Relaxed structures from a DFT study of As on O's site in ZrO2 (P21/c)

They can include metastable forms and reference structures, such as a clean host or a free molecule. Learned potentials proposed many of the starting structures, and made any amorphous part.

A periodic cell (AsO47Zr24, charge +5), relaxed in r2SCAN:
72
Lattice="6.0144 -5.2253 -5.2696 6.0144 5.2253 -5.2696 3.4302 0 10.5104" pbc="T T T"
O 8.527 0.869 -7.109
Zr 10.231 -0.216 -6.867
Zr 7.34 2.37 -6.38
O 9.08 -1.777 -6.106
O 11.499 -1.181 -5.289
O 10.775 1.294 -5.331
O 6.282 -1.284 -5.154
O 6.202 3.902 -5.205
O 7.965 1.844 -4.359
Zr 10.007 -2.195 -4.319
Zr 9.698 2.832 -4.108
O 8.057 -3.296 -3.979
Zr 12.128 0.245 -3.775
Zr 6.91 0.182 -3.734
O 8.776 -0.704 -3.599
O 5.327 1.333 -2.714
O 10.521 1.361 -2.729
O 5.524 -3.935 -2.643
O 11.074 -1.307 -2.611
O 5.853 3.862 -2.586
O 5.771 -1.333 -2.51
As 8.483 -3.486 -2.275
O 12.918 0.938 -1.944
O 7.646 0.743 -1.746
O 2.436 0.868 -1.707
Zr 14.564 -0.232 -1.584
Zr 9.482 -0.118 -1.637
Zr 4.168 -0.146 -1.518
O 8.285 -2.024 -1.327
Zr 6.509 2.348 -1.138
Zr 6.102 -2.695 -0.966
O 3.047 -1.751 -0.773
O 8.257 3.435 -0.842
O 10.12 1.246 -0.121
O 4.897 1.317 -0.067
O 10.416 -1.318 0.032
O 5.297 -1.226 0.14
O 7.263 -3.512 0.552
O 12.499 1.646 0.775
O 7.213 1.771 0.816
Zr 8.997 -2.484 1.09
Zr 8.971 2.779 1.131
Zr 0.783 0.008 1.424
Zr 6.124 0.209 1.499
Zr 11.199 0.196 1.49
O 7.775 -0.906 1.638
O 12.934 -0.903 1.786
O 7.834 4.375 1.757
O 2.611 -0.75 1.923
O 9.625 -3.86 2.497
O 9.614 1.307 2.5
O 4.231 1.512 2.618
O 5.008 -1.369 2.746
O 10.071 -1.349 2.702
O 10.112 3.861 2.741
O 6.685 0.834 3.398
Zr 8.515 -0.194 3.712
Zr 3.6 -0.482 3.881
Zr 10.711 -2.748 4.09
Zr 5.723 -2.889 4.18
Zr 5.655 2.448 4.199
O 7.336 3.492 4.425
O 7.399 -1.734 4.456
O 9.31 -3.976 5.15
O 4.006 1.174 5.147
O 9.158 1.228 5.124
O 4.621 -1.371 5.434
O 6.316 1.75 6.089
Zr 8.127 -2.386 6.357
Zr 8.078 2.756 6.353
Zr 5.194 0.175 6.826
O 6.912 -0.876 7.094

A periodic cell (AsO47Zr24, charge +4, atomic moments summing to 0.7 μB), relaxed in r2SCAN:
72
Lattice="6.0144 -5.2253 -5.2696 6.0144 5.2253 -5.2696 3.4302 0 10.5104" pbc="T T T"
O 8.514 0.889 -7.084
Zr 10.148 -0.187 -6.768
Zr 7.314 -2.792 -6.404
Zr 7.314 2.401 -6.368
O 9.083 -1.747 -6.091
O 10.851 1.301 -5.371
O 6.266 -1.271 -5.154
O 11.403 -1.294 -5.154
O 6.213 3.941 -5.158
O 8.094 -3.477 -4.433
O 8.039 1.799 -4.418
Zr 9.792 -2.372 -4.167
Zr 9.778 2.815 -4.163
Zr 6.899 0.22 -3.756
Zr 12.013 0.249 -3.697
O 8.65 -0.818 -3.498
O 5.317 1.471 -2.754
O 5.645 -3.841 -2.69
O 10.441 1.355 -2.714
O 10.949 -1.334 -2.551
O 5.761 -1.245 -2.524
O 6.136 4.106 -2.277
O 7.631 0.817 -1.786
O 12.799 0.818 -1.831
O 2.46 0.894 -1.839
Zr 4.141 -0.192 -1.551
Zr 14.544 -0.206 -1.605
Zr 9.398 -0.22 -1.541
Zr 6.408 2.221 -1.093
Zr 6.369 -2.603 -1.029
O 8.252 -1.89 -0.958
As 7.153 5.004 -1.021
O 8.212 3.579 -0.858
O 3.016 -1.71 -0.787
O 4.89 1.246 -0.117
O 10.063 1.266 -0.1
O 10.547 -1.277 0.071
O 5.353 -1.238 0.087
O 7.172 -3.401 0.829
O 12.445 1.698 0.815
O 7.272 1.758 0.77
Zr 8.974 -2.422 1.064
Zr 9.02 2.806 1.14
Zr 0.906 0.21 1.324
Zr 6.143 0.227 1.485
Zr 11.212 0.197 1.493
O 7.85 -0.837 1.726
O 7.794 4.395 1.704
O 13.095 -0.843 1.814
O 2.683 -0.767 1.888
O 9.599 -3.877 2.469
O 4.501 1.343 2.484
O 9.644 1.341 2.503
O 5.104 -1.409 2.677
O 10.143 -1.339 2.705
O 10.104 3.88 2.712
O 6.759 0.816 3.435
Zr 3.786 -0.242 3.631
Zr 8.534 -0.231 3.704
Zr 5.609 2.43 4.103
Zr 5.678 -2.887 4.186
O 7.36 3.441 4.338
O 7.393 -1.775 4.431
O 9.196 -3.958 5.087
O 4.021 1.222 5.097
O 9.176 1.25 5.114
O 4.565 -1.316 5.329
O 6.306 1.763 6.031
Zr 8.01 2.76 6.234
Zr 8.125 -2.375 6.349
Zr 5.163 0.208 6.766
O 6.896 -0.865 7.04

A periodic cell (AsO47Zr24, charge +5), relaxed in r2SCAN:
72
Lattice="6.0144 -5.2253 -5.2696 6.0144 5.2253 -5.2696 3.4302 0 10.5104" pbc="T T T"
O 8.563 0.926 -7.144
Zr 10.245 -0.215 -6.872
Zr 7.286 -2.808 -6.379
Zr 7.316 2.348 -6.389
O 9.049 -1.671 -6.021
O 11.53 -1.211 -5.303
O 10.775 1.263 -5.307
O 6.186 3.878 -5.207
O 6.23 -1.303 -5.138
O 8.109 -3.51 -4.368
Zr 10.112 -2.34 -4.442
O 8.04 1.663 -4.433
Zr 9.671 2.836 -4.087
Zr 6.811 0.187 -3.746
Zr 12.089 0.23 -3.747
O 8.536 -1.262 -3.326
O 5.474 -3.971 -2.671
O 5.339 1.289 -2.742
O 10.474 1.348 -2.725
As 8.226 -2.876 -2.598
O 11.003 -1.3 -2.633
O 5.831 3.834 -2.594
O 5.789 -1.384 -2.491
O 12.897 0.98 -1.964
O 7.733 0.823 -1.892
O 2.517 0.932 -1.789
Zr 14.528 -0.24 -1.591
Zr 4.155 -0.218 -1.522
Zr 9.488 -0.155 -1.508
Zr 6.588 2.353 -1.191
Zr 6.16 -2.771 -0.929
O 8.233 -1.787 -0.892
O 8.227 3.535 -0.805
O 2.969 -1.697 -0.703
O 10.088 1.247 -0.102
O 4.953 1.269 -0.1
O 10.504 -1.311 0.093
O 5.289 -1.289 0.154
O 7.316 -3.67 0.521
O 12.454 1.631 0.738
O 7.273 1.688 0.73
Zr 9 -2.493 1.076
Zr 8.97 2.809 1.127
Zr 0.761 0.025 1.388
Zr 6.184 0.141 1.464
Zr 11.188 0.197 1.525
O 7.762 -0.978 1.75
O 12.894 -0.943 1.828
O 7.757 4.295 1.82
O 2.52 -0.793 1.993
O 9.635 -3.899 2.506
O 9.588 1.301 2.513
O 10.063 -1.356 2.746
O 4.934 -1.315 2.741
O 3.914 1.636 2.685
O 10.102 3.858 2.736
O 6.608 0.861 3.331
Zr 8.502 -0.229 3.728
Zr 3.534 -0.34 3.838
Zr 5.661 -2.858 4.168
Zr 5.617 2.446 4.191
O 7.323 -1.694 4.488
O 7.289 3.515 4.459
O 9.212 -3.984 5.122
O 9.143 1.222 5.126
O 4.046 1.201 5.179
O 4.569 -1.333 5.397
O 6.362 1.679 6.032
Zr 8.046 2.765 6.347
Zr 8.079 -2.43 6.356
Zr 5.188 0.179 6.814
O 6.889 -0.942 7.136

A periodic cell (AsO47Zr24, charge +3), relaxed in r2SCAN:
72
Lattice="6.0144 -5.2253 -5.2696 6.0144 5.2253 -5.2696 3.4302 0 10.5104" pbc="T T T"
O 8.536 0.854 -7.095
Zr 10.228 -0.279 -6.82
Zr 7.333 -2.833 -6.352
Zr 7.341 2.352 -6.382
O 9.078 -1.792 -6.087
O 10.774 1.239 -5.336
O 11.433 -1.262 -5.225
O 6.212 3.924 -5.187
O 6.27 -1.305 -5.124
O 8.088 -3.517 -4.398
O 8.001 1.789 -4.418
Zr 9.866 -2.388 -4.211
Zr 9.721 2.79 -4.12
Zr 12.074 0.177 -3.775
Zr 6.897 0.196 -3.733
O 8.695 -0.763 -3.539
O 5.5 -3.954 -2.665
O 5.299 1.323 -2.747
O 10.505 1.306 -2.743
O 11.074 -1.336 -2.586
O 5.832 3.863 -2.574
O 5.793 -1.359 -2.488
As 8.683 -3.007 -1.897
O 12.889 0.906 -1.91
O 2.491 0.837 -1.763
O 7.683 0.877 -1.825
Zr 9.446 -0.151 -1.604
Zr 14.558 -0.25 -1.592
Zr 4.227 -0.194 -1.489
Zr 6.486 2.387 -1.141
Zr 6.152 -2.776 -0.968
O 3.046 -1.756 -0.774
O 8.01 -1.671 -0.796
O 8.205 3.536 -0.814
O 4.941 1.281 -0.137
O 10.105 1.286 -0.141
O 10.432 -1.284 0.07
O 5.305 -1.271 0.162
O 7.232 -3.577 0.658
O 7.273 1.714 0.774
O 12.453 1.664 0.803
Zr 8.978 2.806 1.098
Zr 8.951 -2.408 1.17
Zr 0.833 0.12 1.416
Zr 6.113 0.219 1.491
Zr 11.191 0.187 1.503
O 7.749 -0.969 1.848
O 12.906 -0.941 1.805
O 7.79 4.307 1.805
O 2.57 -0.851 1.929
O 9.649 -3.919 2.436
O 4.536 1.195 2.444
O 9.627 1.302 2.489
O 4.993 -1.449 2.745
O 10.106 -1.37 2.747
O 10.121 3.839 2.73
O 6.828 0.873 3.41
Zr 3.555 -0.433 3.727
Zr 8.545 -0.234 3.745
Zr 5.677 2.413 4.083
Zr 5.712 -2.896 4.169
O 7.33 3.494 4.443
O 7.365 -1.728 4.509
O 3.748 1.435 4.818
O 9.195 -3.985 5.117
O 9.168 1.241 5.131
O 4.57 -1.227 5.386
O 6.233 1.709 6.013
Zr 8.063 2.776 6.341
Zr 8.135 -2.424 6.368
Zr 5.264 0.132 6.869
O 6.933 -0.926 7.124

A periodic cell (AsO95Zr48, charge -1), relaxed in r2SCAN:
144
Lattice="-4.2916 10.4506 -5.2504 -4.2916 -10.4506 -5.2504 -6.8758 0 10.5295" pbc="T T T"
Zr -7.662 0.162 -8.977
O -8.844 -1.472 -7.856
O -6.983 -4.478 -7.017
Zr -10.266 -0.194 -6.777
Zr -8.014 -2.811 -6.372
As -7.267 0.336 -6.332
Zr -8.285 2.602 -6.263
O -6.044 -2.126 -6.208
O -6.417 3.463 -6.063
O -4.533 -9.206 -5.367
O -4.531 6.476 -5.367
O -4.457 -4.044 -5.327
O -9.844 1.343 -5.31
O -4.453 1.257 -5.345
O -9.265 -1.315 -5.121
O -7.368 -3.43 -4.411
Zr -5.637 -7.616 -4.153
Zr -5.593 -2.426 -4.174
Zr -5.631 8.024 -4.161
Zr -10.78 -2.382 -4.145
O -7.583 2.069 -4.101
Zr -5.692 2.815 -4.13
Zr -8.495 0.24 -3.783
Zr -8.558 -4.99 -3.749
Zr -3.375 -5.029 -3.712
Zr -3.358 0.229 -3.711
Zr -3.393 5.407 -3.731
Zr -8.537 5.47 -3.686
O -6.818 -6.054 -3.47
O -6.771 -0.873 -3.47
O -6.737 4.49 -3.484
O -11.962 -0.858 -3.424
O -4.986 -9.043 -2.767
O -10.131 -3.879 -2.737
O -4.961 -3.864 -2.735
O -10.134 1.34 -2.696
O -4.977 1.327 -2.743
O -4.938 6.53 -2.743
O -4.53 -6.495 -2.511
O -9.626 -1.34 -2.516
O -4.451 -1.344 -2.52
O -4.491 3.838 -2.529
O -9.635 3.89 -2.474
O -2.644 -4.378 -1.776
O -7.827 -4.34 -1.812
O -7.816 0.786 -1.758
O -2.638 0.849 -1.791
O -7.793 6.085 -1.765
O -12.949 0.845 -1.749
Zr -6.119 -5.382 -1.52
Zr -11.19 -0.216 -1.511
Zr -6.054 -0.233 -1.526
Zr -6.027 5.032 -1.527
Zr -8.988 -2.804 -1.098
Zr -3.821 -2.818 -1.107
Zr -8.939 2.38 -1.117
Zr -3.826 2.382 -1.105
Zr -8.957 7.636 -1.078
O -2.063 3.433 -0.851
O -7.203 3.459 -0.853
O -7.249 -6.947 -0.811
O -12.369 -1.779 -0.808
O -7.224 -1.776 -0.824
O -2.068 -1.764 -0.841
O -7.246 8.728 -0.826
O -10.544 -3.956 -0.1
O -5.407 -3.923 -0.113
O -10.53 1.266 -0.086
O -5.395 1.262 -0.113
O -10.542 6.483 -0.085
O -5.361 6.497 -0.123
O -10.049 -6.482 0.126
O -10.049 -1.262 0.105
O -4.908 -1.261 0.111
O -10.052 3.949 0.141
O -4.899 3.96 0.105
O -4.999 -6.401 0.166
O -8.223 -3.475 0.841
O -3.12 -3.428 0.85
O -8.205 1.759 0.83
O -3.093 1.772 0.829
O -8.227 6.971 0.84
O -8.268 -8.668 0.873
O -13.385 -3.474 0.881
O -13.377 1.737 0.913
Zr -11.629 -2.414 1.12
Zr -6.476 -2.399 1.108
Zr -11.622 2.803 1.131
Zr -6.464 2.829 1.099
Zr -6.51 -7.631 1.164
Zr -9.396 -5.009 1.543
Zr -9.36 0.212 1.511
Zr -4.229 0.213 1.54
Zr -9.395 5.435 1.542
O -7.676 -6.083 1.848
O -12.724 -0.821 1.81
O -7.626 -0.842 1.791
O -2.497 -0.835 1.785
O -12.805 4.342 1.841
O -7.651 4.358 1.804
O -10.98 -3.925 2.543
O -5.826 -3.873 2.538
O -10.943 1.304 2.547
O -5.818 1.35 2.525
O -10.97 6.551 2.543
O -10.355 -1.447 2.697
O -5.332 -1.343 2.749
O -5.326 3.883 2.737
O -10.479 -6.595 2.77
O -10.489 3.854 2.764
O -10.476 9.087 2.765
O -8.641 -4.387 3.481
O -8.652 0.838 3.474
O -3.481 0.869 3.464
O -8.649 6.064 3.479
Zr -6.906 -0.226 3.745
Zr -6.896 5.005 3.734
Zr -12.064 -5.466 3.754
Zr -6.9 -5.459 3.767
Zr -11.808 -0.299 3.766
Zr -12.067 4.986 3.763
Zr -9.837 -8.073 4.198
Zr -9.798 -2.89 4.184
Zr -9.803 2.4 4.191
Zr -4.661 2.387 4.155
Zr -9.821 7.605 4.177
O -8.062 -1.78 4.438
O -8.069 3.469 4.442
O -8.09 -6.994 4.475
O -6.252 1.261 5.149
O -10.913 -6.537 5.404
O -10.816 -1.284 5.402
O -5.76 -1.266 5.387
O -10.94 3.945 5.378
O -10.904 9.163 5.376
O -9.051 -3.493 6.124
O -9.042 1.755 6.116
Zr -7.329 -2.403 6.38
Zr -7.314 2.828 6.377
Zr -5.109 0.215 6.803
O -8.493 -0.856 7.071
O -8.503 4.359 7.061
O -6.678 1.333 7.793
Zr -7.761 -0.23 9.007

A periodic cell (AsO95Zr48, charge +1), relaxed in r2SCAN:
144
Lattice="-4.2916 10.4506 -5.2504 -4.2916 -10.4506 -5.2504 -6.8758 0 10.5295" pbc="T T T"
Zr -7.723 0.161 -9.02
O -9.167 1.384 -7.975
O -8.74 -1.335 -7.73
O -6.991 -4.459 -7.032
Zr -10.35 -0.227 -6.717
Zr -8.106 -2.884 -6.345
Zr -8.31 2.58 -6.335
O -6.263 -1.948 -6.201
O -6.4 3.406 -6.151
As -7.131 0.312 -5.805
O -4.55 -9.21 -5.359
O -4.522 -4 -5.354
O -4.419 1.28 -5.371
O -4.552 6.482 -5.362
O -9.827 1.312 -5.308
O -9.339 -1.379 -5.088
O -7.371 1.771 -4.49
O -7.377 -3.503 -4.439
O -7.384 6.976 -4.413
Zr -5.661 -7.615 -4.157
Zr -5.64 -2.423 -4.163
Zr -5.587 2.848 -4.164
Zr -10.852 -2.433 -4.114
Zr -5.653 8.037 -4.134
Zr -8.585 -5.015 -3.732
Zr -3.406 -5.012 -3.729
Zr -8.627 0.111 -3.677
Zr -3.364 0.223 -3.711
Zr -3.396 5.429 -3.722
Zr -8.558 5.454 -3.7
O -6.822 4.332 -3.474
O -6.855 -6.096 -3.446
O -12.002 -0.888 -3.393
O -6.886 -1.015 -3.334
O -4.988 1.338 -2.765
O -10.151 -3.892 -2.713
O -4.992 -3.862 -2.739
O -10.165 1.33 -2.691
O -4.979 6.569 -2.731
O -4.556 -6.497 -2.534
O -9.682 -1.36 -2.467
O -4.485 -1.335 -2.519
O -9.643 3.866 -2.495
O -4.496 3.864 -2.526
O -2.677 -4.387 -1.787
O -7.834 -4.33 -1.806
O -7.788 0.883 -1.838
O -2.657 0.85 -1.797
O -7.8 6.08 -1.803
O -12.986 0.845 -1.738
Zr -6.14 -5.392 -1.522
Zr -11.249 -0.221 -1.475
Zr -6.074 -0.244 -1.514
Zr -6.072 4.987 -1.518
Zr -9.006 -2.821 -1.056
Zr -3.84 -2.827 -1.102
Zr -8.984 2.379 -1.095
Zr -3.842 2.377 -1.098
Zr -8.999 7.603 -1.086
O -7.26 -6.958 -0.8
O -2.09 -1.767 -0.816
O -7.283 -1.723 -0.753
O -2.091 3.44 -0.827
O -7.252 3.477 -0.81
O -7.295 8.711 -0.808
O -12.434 -1.741 -0.742
O -5.417 -3.95 -0.104
O -10.583 -3.942 -0.074
O -10.557 1.262 -0.08
O -5.4 1.253 -0.105
O -5.428 6.443 -0.099
O -10.577 6.468 -0.088
O -10.061 -6.484 0.132
O -4.965 -6.465 0.137
O -10.097 -1.269 0.139
O -4.914 -1.279 0.123
O -10.078 3.933 0.138
O -4.917 3.929 0.112
O -8.208 1.728 0.819
O -3.075 1.725 0.825
O -8.267 6.931 0.825
O -8.274 -8.699 0.868
O -13.415 -3.456 0.893
O -8.237 -3.495 0.852
O -13.422 1.744 0.951
Zr -6.495 -2.403 1.123
Zr -11.66 2.81 1.136
Zr -6.485 2.824 1.114
Zr -6.541 -7.641 1.152
Zr -11.673 -2.398 1.154
Zr -9.423 -5.016 1.55
Zr -9.359 0.207 1.506
Zr -4.252 0.205 1.545
Zr -9.428 5.41 1.548
O -7.696 -6.1 1.846
O -7.649 -0.864 1.827
O -2.486 -0.855 1.832
O -7.684 4.336 1.832
O -12.827 4.37 1.811
O -12.801 -0.774 1.927
O -5.846 -3.899 2.537
O -10.952 1.307 2.536
O -5.825 1.335 2.529
O -10.995 6.542 2.543
O -11.009 -3.92 2.55
O -10.382 -1.449 2.713
O -10.504 -6.595 2.776
O -5.344 -1.359 2.755
O -10.515 3.851 2.76
O -5.352 3.875 2.75
O -10.51 9.079 2.779
O -8.665 -4.412 3.488
O -8.668 0.831 3.475
O -3.491 0.874 3.46
O -8.666 6.081 3.48
Zr -12.101 4.995 3.739
Zr -6.914 5.012 3.747
Zr -12.086 -5.466 3.754
Zr -6.923 -5.477 3.761
Zr -11.748 -0.262 3.764
Zr -6.916 -0.238 3.758
Zr -9.861 -8.064 4.195
Zr -9.802 -2.905 4.184
Zr -9.778 2.413 4.169
Zr -4.69 2.386 4.166
Zr -9.851 7.591 4.179
O -8.087 -1.781 4.45
O -8.111 -7.015 4.472
O -8.076 3.479 4.458
O -6.27 1.258 5.156
O -10.944 -6.52 5.4
O -10.868 -1.294 5.393
O -5.782 -1.282 5.396
O -10.947 3.958 5.374
O -10.939 9.173 5.403
O -9.088 -3.489 6.118
O -9.056 1.757 6.118
Zr -7.348 -2.416 6.383
Zr -7.33 2.824 6.389
Zr -5.138 0.203 6.81
O -8.522 -0.873 7.081
O -8.528 4.36 7.066
O -6.703 1.328 7.8
Zr -7.795 -0.235 9.001

A periodic cell (AsO95Zr48, charge +3), relaxed in r2SCAN:
144
Lattice="-4.2916 10.4506 -5.2504 -4.2916 -10.4506 -5.2504 -6.8758 0 10.5295" pbc="T T T"
Zr -7.605 0.197 -9.136
O -8.948 1.365 -7.901
O -8.45 -1.132 -7.485
O -6.921 -4.349 -7.044
Zr -10.436 -0.22 -6.681
Zr -8.175 -2.986 -6.271
As -7.396 -0.129 -6.298
Zr -8.221 2.592 -6.235
O -6.346 3.339 -6.17
O -6.375 -1.612 -6.073
O -4.506 -9.188 -5.372
O -4.543 -3.947 -5.356
O -4.528 1.24 -5.393
O -4.537 6.476 -5.365
O -9.778 1.296 -5.318
O -9.315 -1.378 -5.056
O -7.325 -3.498 -4.443
O -7.428 1.877 -4.345
Zr -5.69 7.992 -4.242
Zr -5.595 -7.62 -4.137
Zr -10.839 -2.412 -4.072
Zr -5.57 -2.404 -4.104
Zr -5.619 2.823 -4.147
Zr -8.55 -5.04 -3.703
Zr -3.374 -5.016 -3.717
Zr -8.565 0.201 -3.721
Zr -3.365 0.229 -3.731
Zr -3.381 5.442 -3.731
Zr -8.557 5.452 -3.693
O -6.786 -0.855 -3.49
O -6.767 4.423 -3.506
O -6.813 -6.114 -3.438
O -11.979 -0.864 -3.404
O -10.115 -3.884 -2.712
O -4.971 -3.861 -2.727
O -10.137 1.345 -2.707
O -4.953 1.361 -2.749
O -4.951 6.686 -2.717
O -4.515 -6.516 -2.49
O -9.641 -1.331 -2.478
O -4.474 -1.34 -2.533
O -9.621 3.883 -2.515
O -4.477 3.905 -2.512
O -2.658 -4.404 -1.771
O -7.802 -4.344 -1.813
O -7.795 0.84 -1.802
O -12.97 0.855 -1.751
O -2.632 0.867 -1.816
O -7.791 6.096 -1.807
Zr -6.114 -5.419 -1.514
Zr -11.21 -0.206 -1.492
Zr -6.049 -0.202 -1.525
Zr -6.085 4.974 -1.533
Zr -8.965 -2.804 -1.087
Zr -3.849 -2.839 -1.12
Zr -8.964 2.389 -1.118
Zr -3.798 2.404 -1.094
Zr -8.999 7.612 -1.082
O -2.091 -1.768 -0.86
O -7.246 -6.973 -0.8
O -7.201 -1.752 -0.833
O -12.397 -1.746 -0.788
O -7.212 3.46 -0.843
O -2.059 3.478 -0.795
O -7.278 8.706 -0.788
O -5.403 -3.963 -0.101
O -10.54 -3.948 -0.096
O -10.519 1.277 -0.099
O -5.35 1.256 -0.104
O -5.41 6.421 -0.087
O -10.562 6.481 -0.087
O -10.062 -6.487 0.128
O -4.942 -6.473 0.126
O -10.051 -1.261 0.112
O -4.869 -1.271 0.114
O -4.89 3.926 0.121
O -10.035 3.953 0.113
O -8.216 -3.463 0.839
O -3.106 -3.459 0.809
O -2.999 1.701 0.831
O -8.181 1.754 0.806
O -8.247 6.949 0.828
O -8.261 -8.701 0.856
O -13.375 -3.474 0.854
O -13.339 1.753 0.886
Zr -6.54 -7.64 1.148
Zr -11.614 -2.429 1.094
Zr -6.465 -2.397 1.104
Zr -11.602 2.848 1.101
Zr -6.456 2.829 1.11
Zr -9.393 -5.003 1.534
Zr -9.307 0.221 1.47
Zr -4.219 0.208 1.527
Zr -9.396 5.425 1.54
O -7.668 -6.084 1.822
O -12.71 -0.818 1.844
O -7.599 -0.836 1.788
O -12.801 4.37 1.807
O -7.648 4.35 1.813
O -2.34 -0.854 1.869
O -10.975 -3.897 2.542
O -5.832 -3.878 2.534
O -10.927 1.332 2.507
O -5.787 1.341 2.515
O -10.977 6.549 2.546
O -10.338 -1.421 2.698
O -5.302 -1.343 2.746
O -10.485 3.865 2.748
O -10.493 -6.574 2.761
O -5.328 3.885 2.752
O -10.502 9.094 2.777
O -8.648 -4.405 3.475
O -8.673 0.828 3.469
O -3.486 0.881 3.457
O -8.643 6.086 3.466
Zr -11.673 -0.231 3.646
Zr -6.898 -5.45 3.745
Zr -6.902 -0.224 3.745
Zr -12.066 4.993 3.731
Zr -6.904 5.017 3.737
Zr -12.05 -5.445 3.756
Zr -9.822 -8.036 4.156
Zr -9.768 -2.893 4.185
Zr -9.789 2.426 4.175
Zr -4.701 2.407 4.172
Zr -9.821 7.598 4.167
O -8.075 -6.989 4.446
O -8.06 -1.777 4.437
O -8.079 3.477 4.445
O -6.27 1.268 5.148
O -10.907 -6.498 5.405
O -10.877 -1.296 5.353
O -5.768 -1.271 5.389
O -10.938 3.957 5.374
O -10.939 9.159 5.421
O -9.081 -3.482 6.118
O -9.093 1.772 6.099
Zr -7.332 -2.405 6.382
Zr -7.34 2.834 6.379
Zr -5.131 0.209 6.805
O -8.515 -0.855 7.061
O -8.534 4.364 7.084
O -6.696 1.346 7.784
Zr -7.785 -0.214 8.982

A periodic cell (AsO95Zr48, atomic moments summing to 0.7 μB), relaxed in r2SCAN:
144
Lattice="-4.2916 10.4506 -5.2504 -4.2916 -10.4506 -5.2504 -6.8758 0 10.5295" pbc="T T T"
Zr -7.665 0.184 -9.003
O -8.758 -1.379 -7.78
O -6.988 -4.484 -7.022
Zr -10.316 -0.198 -6.755
Zr -8.052 -2.864 -6.362
Zr -8.32 2.609 -6.283
O -6.142 -2.048 -6.208
As -7.2 0.346 -6.212
O -6.414 3.411 -6.107
O -4.526 -9.201 -5.361
O -4.462 1.255 -5.36
O -4.538 6.481 -5.365
O -4.483 -4.02 -5.342
O -9.845 1.339 -5.323
O -9.263 -1.309 -5.124
O -7.371 -3.457 -4.418
Zr -5.643 -7.612 -4.154
Zr -5.61 -2.418 -4.175
O -7.557 2.038 -4.175
Zr -10.789 -2.386 -4.138
Zr -5.678 2.824 -4.139
Zr -5.622 8.049 -4.143
Zr -8.511 0.226 -3.763
Zr -8.57 -4.999 -3.741
Zr -3.385 -5.018 -3.719
Zr -3.363 0.228 -3.711
Zr -3.397 5.41 -3.734
Zr -8.536 5.483 -3.695
O -6.83 -6.065 -3.464
O -6.746 4.48 -3.495
O -11.967 -0.858 -3.423
O -6.792 -0.896 -3.444
O -4.98 1.336 -2.751
O -4.939 -9.045 -2.745
O -10.138 -3.875 -2.73
O -4.968 -3.856 -2.74
O -10.135 1.344 -2.704
O -4.945 6.57 -2.735
O -4.541 -6.489 -2.518
O -9.634 -1.336 -2.514
O -4.456 -1.337 -2.521
O -9.633 3.893 -2.487
O -4.496 3.853 -2.529
O -2.656 -4.385 -1.773
O -7.831 -4.334 -1.811
O -7.81 0.812 -1.772
O -2.641 0.852 -1.796
O -7.796 6.093 -1.776
O -12.959 0.85 -1.746
Zr -6.126 -5.37 -1.523
Zr -11.201 -0.21 -1.509
Zr -6.055 -0.231 -1.524
Zr -6.045 5.021 -1.528
Zr -8.992 -2.799 -1.092
Zr -3.816 -2.813 -1.105
Zr -8.953 2.387 -1.119
Zr -3.828 2.386 -1.107
Zr -8.971 7.632 -1.078
O -7.213 3.468 -0.851
O -7.249 -6.947 -0.814
O -12.383 -1.766 -0.797
O -7.232 -1.761 -0.812
O -2.061 -1.759 -0.828
O -2.065 3.433 -0.845
O -7.253 8.727 -0.82
O -10.551 -3.948 -0.097
O -5.398 -3.919 -0.112
O -10.533 1.273 -0.091
O -5.393 1.265 -0.112
O -10.547 6.485 -0.085
O -5.385 6.483 -0.114
O -10.054 -6.48 0.124
O -4.993 -6.405 0.148
O -10.059 -1.258 0.103
O -4.902 -1.26 0.113
O -10.053 3.955 0.135
O -4.903 3.953 0.105
O -8.225 -3.474 0.841
O -3.098 -3.422 0.849
O -8.207 1.759 0.825
O -3.08 1.756 0.828
O -8.234 6.973 0.84
O -8.271 -8.669 0.87
O -13.394 -3.468 0.885
O -13.383 1.75 0.927
Zr -11.642 -2.41 1.119
Zr -6.479 -2.396 1.109
Zr -11.622 2.816 1.129
Zr -6.471 2.832 1.1
Zr -6.521 -7.626 1.159
Zr -9.403 -5.007 1.539
Zr -9.353 0.215 1.498
Zr -4.24 0.217 1.537
Zr -9.399 5.437 1.543
O -7.678 -6.082 1.843
O -12.738 -0.81 1.838
O -7.624 -0.838 1.794
O -2.478 -0.835 1.807
O -12.81 4.356 1.83
O -7.655 4.361 1.805
O -10.986 -3.923 2.542
O -5.83 -3.873 2.538
O -10.942 1.306 2.537
O -5.819 1.352 2.522
O -10.978 6.551 2.545
O -10.349 -1.458 2.689
O -5.335 3.886 2.739
O -10.485 -6.594 2.767
O -5.33 -1.341 2.751
O -10.494 3.857 2.759
O -10.485 9.089 2.771
O -8.646 -4.397 3.479
O -8.665 0.83 3.474
O -3.493 0.872 3.462
O -8.657 6.071 3.482
Zr -12.066 -5.463 3.749
Zr -11.746 -0.3 3.749
Zr -6.909 -0.224 3.747
Zr -6.904 5.012 3.736
Zr -6.9 -5.457 3.76
Zr -12.08 4.987 3.755
Zr -9.837 -8.061 4.191
Zr -9.788 -2.9 4.182
Zr -9.8 2.407 4.182
Zr -4.674 2.397 4.157
Zr -9.829 7.603 4.179
O -8.063 -1.781 4.439
O -8.073 3.468 4.437
O -8.09 -6.994 4.47
O -6.259 1.265 5.149
O -10.92 -6.524 5.401
O -10.827 -1.293 5.392
O -5.765 -1.264 5.39
O -10.953 3.947 5.372
O -10.906 9.177 5.395
O -9.06 -3.491 6.121
O -9.057 1.761 6.113
Zr -7.332 -2.402 6.383
Zr -7.322 2.829 6.375
Zr -5.115 0.216 6.805
O -8.501 -0.857 7.074
O -8.511 4.363 7.054
O -6.685 1.337 7.792
Zr -7.767 -0.223 9.004
